Relaxed structures: PdCu7

In PdCu7, one Pd atom in 4 was replaced by Ni or Ag. All runs used one cell of 32 atoms, in which the atoms and the lattice relaxed.

PdCu7 (Fm-3m), relaxed in PBEsol:
{"group": "Fm-3m", "cell": {"a": 7.227}, "sites": [["Cu", "4b", 0, 0, 0.5], ["Cu", "24d", 0, 0.25, 0.25], ["Pd", "4a", 0, 0, 0]]}

Ni substituting for Pd in PdCu7 (Fm-3m), 1 in 4, relaxed in r2SCAN:
{"group": "Pm-3m", "cell": {"a": 7.223}, "sites": [["Cu", "1b", 0.5, 0.5, 0.5], ["Cu", "3d", 0, 0, 0.5], ["Cu", "12i", 0, 0.2455, 0.2455], ["Cu", "12j", 0.2493, 0.2493, 0.5], ["Ni", "1a", 0, 0, 0], ["Pd", "3c", 0, 0.5, 0.5]]}

Ni substituting for Pd in PdCu7 (Fm-3m), 1 in 4, relaxed in PBEsol:
{"group": "Pm-3m", "cell": {"a": 7.194}, "sites": [["Cu", "1b", 0.5, 0.5, 0.5], ["Cu", "3d", 0, 0, 0.5], ["Cu", "12i", 0, 0.2457, 0.2457], ["Cu", "12j", 0.2493, 0.2493, 0.5], ["Ni", "1a", 0, 0, 0], ["Pd", "3c", 0, 0.5, 0.5]]}

Ag substituting for Pd in PdCu7 (Fm-3m), 1 in 4, relaxed in r2SCAN:
{"group": "Pm-3m", "cell": {"a": 7.272}, "sites": [["Ag", "1a", 0, 0, 0], ["Cu", "1b", 0.5, 0.5, 0.5], ["Cu", "3d", 0, 0, 0.5], ["Cu", "12i", 0, 0.2516, 0.2516], ["Cu", "12j", 0.2504, 0.2504, 0.5], ["Pd", "3c", 0, 0.5, 0.5]]}

Ag substituting for Pd in PdCu7 (Fm-3m), 1 in 4, relaxed in PBEsol:
{"group": "Pm-3m", "cell": {"a": 7.24}, "sites": [["Ag", "1a", 0, 0, 0], ["Cu", "1b", 0.5, 0.5, 0.5], ["Cu", "3d", 0, 0, 0.5], ["Cu", "12i", 0, 0.2515, 0.2515], ["Cu", "12j", 0.2504, 0.2504, 0.5], ["Pd", "3c", 0, 0.5, 0.5]]}
